Triclinic In10SbP3As6 from first principles

In10SbP3As6 was modelled from In5P2As3 (C2; itself made from InAs by substitution) by replacing 25% of the P by Sb in an ordered pattern.

The geometry is from PBEsol (VASP, 450 eV cutoff). Single-point runs followed with the hybrid B3LYP (VASP). Values from the machine-learned potential PET-MAD-S 1.6 follow a separate relaxation.

Computing times, on virtual CPUs of a shared server
Method | k-points | One run
PBEsol (VASP) | 4×2×2 | 2.2 min on 4 CPUs
rSCAN (VASP) | 4×2×2 | 3.5 min on 8 CPUs
B3LYP (VASP) | 2×1×1 | 9.5 min on 2 CPUs
PET-MAD-S 1.6 | n/a | under 1 s on 1 CPU
One run is the wall time to compute the 20-atom cell from scratch, at fixed geometry with those k-points, plus any analysis of its bands, orbitals and charges, which differs between methods.

The formation energy's elemental references include orthorhombic P.

Property | PBEsol | B3LYP | PET-MAD-S 1.6
Band gap (eV) | 0.00 | 1.04 | n/a
Formation energy (eV/atom) | −0.174 | n/a | −0.353
Volume per atom (Å³) | 27.95 | n/a | 28.16
Bulk modulus (GPa) | n/a | n/a | 57

It has no band gap in PBEsol.

At 0 K, PET-MAD-S 1.6 finds no imaginary vibration in a supercell of 40 atoms. Its PBEsol energy of mixing from In5P2As3 and In5Sb2As3 in the C2 structure is +6 meV/atom.

The crystal is triclinic (P1). Its primitive cell in fractional coordinates:
a, b, c = 6.087, 9.585, 9.581 Å; α, β, γ = 90.09°, 89.99°, 90°
Sb 0.9993 0.3982 0.2001
P 0.4999 0.8983 0.6998
P 0.9986 0.6048 0.7975
P 0.5011 0.0931 0.3023
As 0.0016 0.9986 0.9975
As 0.4988 0.5013 0.5082
As 0.0009 0.8035 0.4044
As 0.4984 0.3001 0.8938
As 0.999 0.1956 0.6003
As 0.5007 0.7065 0.0959
In 0.7299 0.2905 0.4075
In 0.2479 0.7991 0.8919
In 0.7513 0.7034 0.6064
In 0.2711 0.1886 0.0998
In 0.2637 0.6094 0.3049
In 0.7446 0.0945 0.7975
In 0.7452 0.5075 0.9862
In 0.2624 0.9991 0.5017
In 0.2313 0.4041 0.7022
In 0.7542 0.9039 0.202